Trigonal NbPtCu3Ni from first principles

This crystal was modelled from NbPtCu4 (F-43m) by replacing 25% of the Cu by Ni in an ordered pattern.

r2SCAN: meta-GGA DFT (VASP), gave the structure
PBEsol: plane-wave DFT (VASP), relaxed for itself
SevenNet-0: machine-learned potential, relaxed for itself

Computing times, on virtual CPUs of a shared Intel Xeon server
Method | k-points | One run
r2SCAN (VASP) | 10×10×10 | 4.2 min on 4 CPUs
PBEsol (VASP) | 10×10×10 | 2.9 min on 1 CPU
MVS (VASP) | 10×10×10 | 7.7 min on 2 CPUs
SevenNet-0 | n/a | under 1 s on 1 CPU
One run is the wall time to compute the 6-atom cell from scratch, at fixed geometry with those k-points, plus any analysis of its bands, orbitals and charges, which differs between methods.

The properties listed below are for a state with no moment on Ni. The density of states is a broadened average over interpolated bands, and can be 20% or more from the value at the Fermi level itself. A review of the runs doubts the density of states from PBEsol (VASP), r2SCAN (VASP) and MVS (VASP), as the average over energy may be far from the value at the Fermi level itself, and can even change the other way.

{"space_group": "R3m (No. 160, hexagonal axes)", "abc_angstrom": [4.756, 4.756, 11.648], "angles": [90, 90, 120], "sites": [["Ni", "3a", 0, 0, 0.3742], ["Cu", "9b", 0.1671, 0.3342, 0.2077], ["Nb", "3a", 0, 0, 0], ["Pt", "3a", 0, 0, 0.7525]]}

Method | Formation energy (eV/atom) | Volume per atom (Å³) | Bulk modulus (GPa) | Density of states within 0.4 eV of E_F (states/eV per atom)
r2SCAN | −0.238 | 12.68 | n/a | 0.48
PBEsol | −0.233 | 12.50 | n/a | 0.52
SevenNet-0 | −0.203 | 12.98 | 184 | n/a

It has no band gap in r2SCAN, and the states at the Fermi level are mainly Cu d, Ni d and Nb d.

At 0 K, SevenNet-0 finds no imaginary vibration in a supercell of 48 atoms. Its r2SCAN energy of mixing from NbPtCu4 and NbPtNi4 in the F-43m structure is −6 meV/atom.